Relaxed structures: Ga4Al2PAs5

In Ga4Al2PAs5, one As atom in 20 (site 2 of 3) was replaced by Se, Te or Bi. All runs used one cell of 48 atoms, in which the atoms and the lattice relaxed.

Ga4Al2PAs5 (R3), relaxed in r2SCAN+D4:
{"group": "R3", "cell": {"a": 6.853, "c": 19.567}, "sites": [["Al", "3a", 0, 0, 0.1658], ["Al", "3a", 0, 0, 0.835], ["As", "3a", 0, 0, 0.0409], ["As", "3a", 0, 0, 0.7097], ["As", "9b", 0.0023, 0.6688, 0.2087], ["Ga", "3a", 0, 0, 0.4974], ["Ga", "9b", 0.002, 0.6757, 0.3339], ["P", "3a", 0, 0, 0.3754]]}

Se substituting for As (site 2 of 3) in Ga4Al2PAs5 (R3), 1 in 20, relaxed in r2SCAN:
{"group": "R3", "cell": {"a": 13.799, "c": 19.648}, "sites": [["Al", "3a", 0, 0, 0.1656], ["Al", "3a", 0, 0, 0.8368], ["Al", "9b", 0, 0.5005, 0.1662], ["Al", "9b", 0.0007, 0.5003, 0.8346], ["As", "3a", 0, 0, 0.0408], ["As", "9b", 0.0002, 0.4996, 0.7096], ["As", "9b", 0.0003, 0.1683, 0.8745], ["As", "9b", 0.0003, 0.6676, 0.875], ["As", "9b", 0.0008, 0.1667, 0.5419], ["As", "9b", 0.0014, 0.5018, 0.0417], ["As", "9b", 0.1664, 0.0009, 0.2088], ["Ga", "3a", 0, 0, 0.4976], ["Ga", "9b", 0.004, 0.1787, 0.6664], ["Ga", "9b", 0.0045, 0.6693, 0.667], ["Ga", "9b", 0.1631, 0.0015, 0.3343], ["Ga", "9b", 0.166, 0.4961, 0.6673], ["Ga", "9b", 0.1671, 0.3343, 0.8309], ["P", "3a", 0, 0, 0.3759], ["P", "9b", 0.1663, 0.8318, 0.7091], ["Se", "3a", 0, 0, 0.7096]]}

Se substituting for As (site 2 of 3) in Ga4Al2PAs5 (R3), 1 in 20, relaxed in PBEsol:
{"group": "R3", "cell": {"a": 13.779, "c": 19.605}, "sites": [["Al", "3a", 0, 0, 0.1653], ["Al", "3a", 0, 0, 0.837], ["Al", "9b", 0.0001, 0.5005, 0.1661], ["Al", "9b", 0.0007, 0.5002, 0.835], ["As", "3a", 0, 0, 0.0402], ["As", "9b", 0.0002, 0.4996, 0.7097], ["As", "9b", 0.0006, 0.1688, 0.8746], ["As", "9b", 0.0006, 0.668, 0.875], ["As", "9b", 0.0009, 0.1664, 0.542], ["As", "9b", 0.0016, 0.502, 0.0414], ["As", "9b", 0.1666, 0.0013, 0.2089], ["Ga", "3a", 0, 0, 0.4973], ["Ga", "9b", 0.0042, 0.1784, 0.6667], ["Ga", "9b", 0.0047, 0.6693, 0.6671], ["Ga", "9b", 0.1631, 0.0016, 0.3344], ["Ga", "9b", 0.1658, 0.4957, 0.6673], ["Ga", "9b", 0.1671, 0.3344, 0.8306], ["P", "3a", 0, 0, 0.3757], ["P", "9b", 0.1662, 0.8317, 0.709], ["Se", "3a", 0, 0, 0.7094]]}

Se substituting for As (site 2 of 3) in Ga4Al2PAs5 (R3), 1 in 20, relaxed in r2SCAN+D4:
{"group": "R3", "cell": {"a": 13.747, "c": 19.563}, "sites": [["Al", "3a", 0, 0, 0.1656], ["Al", "3a", 0, 0, 0.8368], ["Al", "9b", 0.0001, 0.5005, 0.1662], ["Al", "9b", 0.0007, 0.5002, 0.8347], ["As", "3a", 0, 0, 0.0406], ["As", "9b", 0.0002, 0.4995, 0.7096], ["As", "9b", 0.0003, 0.1683, 0.8745], ["As", "9b", 0.0004, 0.6677, 0.875], ["As", "9b", 0.0008, 0.1667, 0.542], ["As", "9b", 0.0014, 0.5019, 0.0417], ["As", "9b", 0.1664, 0.001, 0.2088], ["Ga", "3a", 0, 0, 0.4977], ["Ga", "9b", 0.004, 0.1786, 0.6665], ["Ga", "9b", 0.0045, 0.6692, 0.667], ["Ga", "9b", 0.1631, 0.0015, 0.3343], ["Ga", "9b", 0.1659, 0.496, 0.6672], ["Ga", "9b", 0.1671, 0.3343, 0.8308], ["P", "3a", 0, 0, 0.3759], ["P", "9b", 0.1663, 0.8318, 0.7091], ["Se", "3a", 0, 0, 0.7094]]}

Te substituting for As (site 2 of 3) in Ga4Al2PAs5 (R3), 1 in 20, relaxed in r2SCAN:
{"group": "R3", "cell": {"a": 13.843, "c": 19.697}, "sites": [["Al", "3a", 0, 0, 0.1657], ["Al", "3a", 0, 0, 0.8446], ["Al", "9b", 0.0015, 0.5009, 0.8342], ["Al", "9b", 0.1665, 0.8324, 0.4987], ["As", "3a", 0, 0, 0.041], ["As", "9b", 0.0003, 0.1698, 0.8761], ["As", "9b", 0.0009, 0.1683, 0.5403], ["As", "9b", 0.001, 0.6669, 0.5415], ["As", "9b", 0.0033, 0.5028, 0.041], ["As", "9b", 0.1662, 0.0011, 0.2088], ["As", "9b", 0.1665, 0.833, 0.0429], ["Ga", "3a", 0, 0, 0.4983], ["Ga", "9b", 0.0043, 0.1863, 0.664], ["Ga", "9b", 0.005, 0.6698, 0.6668], ["Ga", "9b", 0.1625, 0.0023, 0.3343], ["Ga", "9b", 0.1656, 0.4967, 0.6684], ["Ga", "9b", 0.1669, 0.8326, 0.8313], ["P", "3a", 0, 0, 0.3763], ["P", "9b", 0.1675, 0.831, 0.7094], ["Te", "3a", 0, 0, 0.7091]]}

Te substituting for As (site 2 of 3) in Ga4Al2PAs5 (R3), 1 in 20, relaxed in PBEsol:
{"group": "R3", "cell": {"a": 13.823, "c": 19.664}, "sites": [["Al", "3a", 0, 0, 0.1654], ["Al", "3a", 0, 0, 0.8453], ["Al", "9b", 0.0015, 0.5009, 0.8346], ["Al", "9b", 0.1665, 0.8324, 0.4985], ["As", "3a", 0, 0, 0.0404], ["As", "9b", 0, 0.6678, 0.8749], ["As", "9b", 0.0006, 0.1704, 0.8761], ["As", "9b", 0.0011, 0.1679, 0.5403], ["As", "9b", 0.0034, 0.5031, 0.0406], ["As", "9b", 0.1663, 0.0015, 0.2089], ["As", "9b", 0.1664, 0.8328, 0.043], ["Ga", "3a", 0, 0, 0.498], ["Ga", "9b", 0.0045, 0.186, 0.6641], ["Ga", "9b", 0.0053, 0.67, 0.6668], ["Ga", "9b", 0.1624, 0.0024, 0.3344], ["Ga", "9b", 0.1653, 0.4963, 0.6684], ["Ga", "9b", 0.1669, 0.8325, 0.831], ["P", "3a", 0, 0, 0.3762], ["P", "9b", 0.1673, 0.8309, 0.7095], ["Te", "3a", 0, 0, 0.7094]]}

Te substituting for As (site 2 of 3) in Ga4Al2PAs5 (R3), 1 in 20, relaxed in r2SCAN+D4:
{"group": "R3", "cell": {"a": 13.79, "c": 19.614}, "sites": [["Al", "3a", 0, 0, 0.1656], ["Al", "3a", 0, 0, 0.8446], ["Al", "9b", 0.0015, 0.5009, 0.8343], ["Al", "9b", 0.1665, 0.8324, 0.4987], ["As", "3a", 0, 0, 0.0409], ["As", "9b", 0.0003, 0.1699, 0.8761], ["As", "9b", 0.001, 0.1682, 0.5403], ["As", "9b", 0.001, 0.6668, 0.5415], ["As", "9b", 0.0033, 0.5029, 0.0409], ["As", "9b", 0.1662, 0.0011, 0.2088], ["As", "9b", 0.1666, 0.833, 0.0429], ["Ga", "3a", 0, 0, 0.4983], ["Ga", "9b", 0.0044, 0.1863, 0.6641], ["Ga", "9b", 0.005, 0.6698, 0.6668], ["Ga", "9b", 0.1625, 0.0023, 0.3343], ["Ga", "9b", 0.1656, 0.4966, 0.6683], ["Ga", "9b", 0.1669, 0.8326, 0.8313], ["P", "3a", 0, 0, 0.3763], ["P", "9b", 0.1674, 0.831, 0.7094], ["Te", "3a", 0, 0, 0.7091]]}

Bi substituting for As (site 2 of 3) in Ga4Al2PAs5 (R3), 1 in 20, relaxed in r2SCAN:
{"group": "R3", "cell": {"a": 13.823, "c": 19.729}, "sites": [["Al", "3a", 0, 0, 0.1659], ["Al", "3a", 0, 0, 0.8458], ["Al", "9b", 0.001, 0.5008, 0.8342], ["Al", "9b", 0.1671, 0.3345, 0.4979], ["As", "3a", 0, 0, 0.0414], ["As", "9b", 0.0001, 0.17, 0.8776], ["As", "9b", 0.0012, 0.1689, 0.5398], ["As", "9b", 0.0016, 0.6673, 0.5414], ["As", "9b", 0.0031, 0.5015, 0.04], ["As", "9b", 0.1657, 0.8318, 0.0429], ["As", "9b", 0.1665, 0.0012, 0.2088], ["Bi", "3a", 0, 0, 0.7108], ["Ga", "3a", 0, 0, 0.4986], ["Ga", "9b", 0.005, 0.1821, 0.664], ["Ga", "9b", 0.0052, 0.6711, 0.6666], ["Ga", "9b", 0.1622, 0.0023, 0.3341], ["Ga", "9b", 0.1652, 0.4968, 0.6689], ["Ga", "9b", 0.1666, 0.8332, 0.8312], ["P", "3a", 0, 0, 0.3762], ["P", "9b", 0.168, 0.3369, 0.7092]]}

Bi substituting for As (site 2 of 3) in Ga4Al2PAs5 (R3), 1 in 20, relaxed in PBEsol:
{"group": "R3", "cell": {"a": 13.803, "c": 19.688}, "sites": [["Al", "3a", 0, 0, 0.1656], ["Al", "3a", 0, 0, 0.8469], ["Al", "9b", 0.001, 0.5008, 0.8346], ["Al", "9b", 0.1673, 0.3347, 0.4975], ["As", "3a", 0, 0, 0.0408], ["As", "9b", 0.0003, 0.1706, 0.8777], ["As", "9b", 0.0016, 0.1688, 0.5397], ["As", "9b", 0.0018, 0.6672, 0.5415], ["As", "9b", 0.0031, 0.5015, 0.0394], ["As", "9b", 0.1657, 0.8316, 0.043], ["As", "9b", 0.1667, 0.0017, 0.2089], ["Bi", "3a", 0, 0, 0.7114], ["Ga", "3a", 0, 0, 0.4984], ["Ga", "9b", 0, 0.5002, 0.4976], ["Ga", "9b", 0.0054, 0.1822, 0.6639], ["Ga", "9b", 0.0056, 0.6713, 0.6666], ["Ga", "9b", 0.162, 0.0025, 0.3342], ["Ga", "9b", 0.1648, 0.4965, 0.6691], ["P", "3a", 0, 0, 0.3763], ["P", "9b", 0.1681, 0.3369, 0.7092]]}

Bi substituting for As (site 2 of 3) in Ga4Al2PAs5 (R3), 1 in 20, relaxed in r2SCAN+D4:
{"group": "R3", "cell": {"a": 13.769, "c": 19.654}, "sites": [["Al", "3a", 0, 0, 0.1659], ["Al", "3a", 0, 0, 0.8459], ["Al", "9b", 0.001, 0.5008, 0.8343], ["Al", "9b", 0.1672, 0.3346, 0.4978], ["As", "3a", 0, 0, 0.0413], ["As", "9b", 0.0001, 0.1701, 0.8776], ["As", "9b", 0.0013, 0.1688, 0.5398], ["As", "9b", 0.0016, 0.6673, 0.5414], ["As", "9b", 0.0032, 0.5015, 0.0399], ["As", "9b", 0.1657, 0.8317, 0.0429], ["As", "9b", 0.1665, 0.0013, 0.2088], ["Bi", "3a", 0, 0, 0.7109], ["Ga", "3a", 0, 0, 0.4985], ["Ga", "9b", 0.0051, 0.1821, 0.6639], ["Ga", "9b", 0.0053, 0.6712, 0.6665], ["Ga", "9b", 0.1622, 0.0023, 0.3341], ["Ga", "9b", 0.1651, 0.4968, 0.6689], ["Ga", "9b", 0.1666, 0.8332, 0.8312], ["P", "3a", 0, 0, 0.3762], ["P", "9b", 0.1681, 0.3369, 0.7092]]}
